Relaxed structures: Li2MgBi

In Li2MgBi, one Bi atom in 8 was replaced by In, Sb or Pb. All runs used one cell of 32 atoms, in which the atoms and the lattice relaxed.

Li2MgBi (P4/mmm), relaxed in r2SCAN:
{"group": "P4/mmm", "cell": {"a": 4.354, "c": 4.408}, "sites": [["Bi", "1a", 0, 0, 0], ["Li", "2e", 0, 0.5, 0.5], ["Mg", "1c", 0.5, 0.5, 0]]}

Li2MgBi (P4/mmm), relaxed in r2SCAN+rVV10:
{"group": "P4/mmm", "cell": {"a": 4.338, "c": 4.388}, "sites": [["Bi", "1a", 0, 0, 0], ["Li", "2e", 0, 0.5, 0.5], ["Mg", "1c", 0.5, 0.5, 0]]}

In substituting for Bi in Li2MgBi (P4/mmm), 1 in 8, relaxed in r2SCAN:
{"group": "I4/mmm", "cell": {"a": 12.323, "c": 8.764}, "sites": [["Bi", "2b", 0, 0, 0.5], ["Bi", "4c", 0, 0.5, 0], ["Bi", "8h", 0.247, 0.247, 0.5], ["In", "2a", 0, 0, 0], ["Li", "16k", 0.1246, 0.3754, 0.25], ["Li", "16m", 0.1271, 0.1271, 0.2499], ["Mg", "8i", 0, 0.2469, 0], ["Mg", "8j", 0, 0.2504, 0.5]]}

In substituting for Bi in Li2MgBi (P4/mmm), 1 in 8, relaxed in PBE:
{"group": "I4/mmm", "cell": {"a": 12.485, "c": 8.656}, "sites": [["Bi", "2b", 0, 0, 0.5], ["Bi", "4c", 0, 0.5, 0], ["Bi", "8h", 0.2473, 0.2473, 0.5], ["In", "2a", 0, 0, 0], ["Li", "16k", 0.1253, 0.3747, 0.25], ["Li", "16m", 0.1274, 0.1274, 0.2494], ["Mg", "8i", 0, 0.2469, 0], ["Mg", "8j", 0, 0.2502, 0.5]]}

In substituting for Bi in Li2MgBi (P4/mmm), 1 in 8, relaxed in r2SCAN+rVV10:
{"group": "I4/mmm", "cell": {"a": 12.285, "c": 8.716}, "sites": [["Bi", "2b", 0, 0, 0.5], ["Bi", "4c", 0, 0.5, 0], ["Bi", "8h", 0.247, 0.247, 0.5], ["In", "2a", 0, 0, 0], ["Li", "16k", 0.1246, 0.3754, 0.25], ["Li", "16m", 0.127, 0.127, 0.2498], ["Mg", "8i", 0, 0.2471, 0], ["Mg", "8j", 0, 0.2505, 0.5]]}

Sb substituting for Bi in Li2MgBi (P4/mmm), 1 in 8, relaxed in r2SCAN:
{"group": "I4/mmm", "cell": {"a": 12.275, "c": 8.798}, "sites": [["Bi", "2b", 0, 0, 0.5], ["Bi", "4c", 0, 0.5, 0], ["Bi", "8h", 0.2498, 0.2498, 0], ["Li", "16k", 0.1254, 0.3746, 0.25], ["Li", "16m", 0.1232, 0.1232, 0.248], ["Mg", "8i", 0, 0.2474, 0], ["Mg", "8j", 0, 0.2498, 0.5], ["Sb", "2a", 0, 0, 0]]}

Sb substituting for Bi in Li2MgBi (P4/mmm), 1 in 8, relaxed in PBE:
{"group": "I4/mmm", "cell": {"a": 12.375, "c": 8.78}, "sites": [["Bi", "2b", 0, 0, 0.5], ["Bi", "4c", 0, 0.5, 0], ["Bi", "8h", 0.2499, 0.2499, 0], ["Li", "16k", 0.1255, 0.3745, 0.25], ["Li", "16m", 0.123, 0.123, 0.2477], ["Mg", "8i", 0, 0.2473, 0], ["Mg", "8j", 0, 0.2497, 0.5], ["Sb", "2a", 0, 0, 0]]}

Sb substituting for Bi in Li2MgBi (P4/mmm), 1 in 8, relaxed in r2SCAN+rVV10:
{"group": "I4/mmm", "cell": {"a": 12.231, "c": 8.758}, "sites": [["Bi", "2b", 0, 0, 0.5], ["Bi", "4c", 0, 0.5, 0], ["Bi", "8h", 0.2499, 0.2499, 0], ["Li", "16k", 0.1254, 0.3746, 0.25], ["Li", "16m", 0.1233, 0.1233, 0.2481], ["Mg", "8i", 0, 0.2475, 0], ["Mg", "8j", 0, 0.2498, 0.5], ["Sb", "2a", 0, 0, 0]]}

Pb substituting for Bi in Li2MgBi (P4/mmm), 1 in 8, relaxed in r2SCAN:
{"group": "I4/mmm", "cell": {"a": 12.316, "c": 8.807}, "sites": [["Bi", "2b", 0, 0, 0.5], ["Bi", "4c", 0, 0.5, 0], ["Bi", "8h", 0.248, 0.248, 0.5], ["Li", "16k", 0.1248, 0.3752, 0.25], ["Li", "16m", 0.1259, 0.1259, 0.2502], ["Mg", "8i", 0, 0.2476, 0], ["Mg", "8j", 0, 0.2502, 0.5], ["Pb", "2a", 0, 0, 0]]}

Pb substituting for Bi in Li2MgBi (P4/mmm), 1 in 8, relaxed in PBE:
{"group": "I4/mmm", "cell": {"a": 12.445, "c": 8.76}, "sites": [["Bi", "2b", 0, 0, 0.5], ["Bi", "4c", 0, 0.5, 0], ["Bi", "8h", 0.2482, 0.2482, 0.5], ["Li", "16k", 0.1251, 0.3749, 0.25], ["Li", "16m", 0.1262, 0.1262, 0.2505], ["Mg", "8i", 0, 0.2479, 0], ["Mg", "8j", 0, 0.2503, 0.5], ["Pb", "2a", 0, 0, 0]]}

Pb substituting for Bi in Li2MgBi (P4/mmm), 1 in 8, relaxed in r2SCAN+rVV10:
{"group": "I4/mmm", "cell": {"a": 12.273, "c": 8.768}, "sites": [["Bi", "2b", 0, 0, 0.5], ["Bi", "4c", 0, 0.5, 0], ["Bi", "8h", 0.2479, 0.2479, 0.5], ["Li", "16k", 0.1247, 0.3753, 0.25], ["Li", "16m", 0.1259, 0.1259, 0.2503], ["Mg", "8i", 0, 0.2477, 0], ["Mg", "8j", 0, 0.2503, 0.5], ["Pb", "2a", 0, 0, 0]]}
